Relaxed structures: InTe

A second layer was laid on a sheet of InTe, in different stackings. The atoms and the in-plane lattice relaxed, and the threefold axis kept the layers from sliding.

A sheet of InTe, relaxed in r2SCAN+D3(BJ):
4
Lattice="4.3116 0 0 -2.1558 3.734 0 0 0 18.6021" pbc="T T F"
Te 2.156 1.245 6.53
In 0 2.489 7.91
In 0 2.489 10.692
Te 2.156 1.245 12.072

A sheet of InTe, two layers, parallel, Te over Te, relaxed in r2SCAN+D3(BJ):
8
Lattice="4.3081 0 0 -2.154 3.7309 0 0 0 27.8695" pbc="T T F"
Te 0 0 6.268
In 2.154 1.244 7.65
In 2.154 1.244 10.43
Te 0 0 11.813
Te 0 0 16.057
In 2.154 1.244 17.439
In 2.154 1.244 20.22
Te 0 0 21.602

A sheet of InTe, two layers, parallel, Te over a hollow, relaxed in r2SCAN+D3(BJ):
8
Lattice="4.3147 0 0 -2.1574 3.7367 0 0 0 27.1695" pbc="T T F"
Te 0 0 6.352
In 2.157 1.246 7.73
In 2.157 1.246 10.51
Te 0 0 11.886
Te 0 2.491 15.282
In 0 0 16.66
In 0 0 19.44
Te 0 2.491 20.818

A sheet of InTe, two layers, turned 180°, Te over Te, relaxed in r2SCAN+D3(BJ):
8
Lattice="4.3081 0 0 -2.154 3.7309 0 0 0 27.8695" pbc="T T F"
Te 0 0 6.269
In 2.154 1.244 7.651
In 2.154 1.244 10.431
Te 0 0 11.814
Te 0 0 16.056
In 0 2.487 17.438
In 0 2.487 20.219
Te 0 0 21.601

A sheet of InTe, two layers, turned 180°, Te over a hollow, relaxed in r2SCAN+D3(BJ):
8
Lattice="4.3175 0 0 -2.1587 3.739 0 0 0 27.1695" pbc="T T F"
Te 0 0 6.377
In 2.159 1.246 7.753
In 2.159 1.246 10.535
Te 0 0 11.909
Te 0 2.493 15.261
In 2.159 1.246 16.635
In 2.159 1.246 19.416
Te 0 2.493 20.793
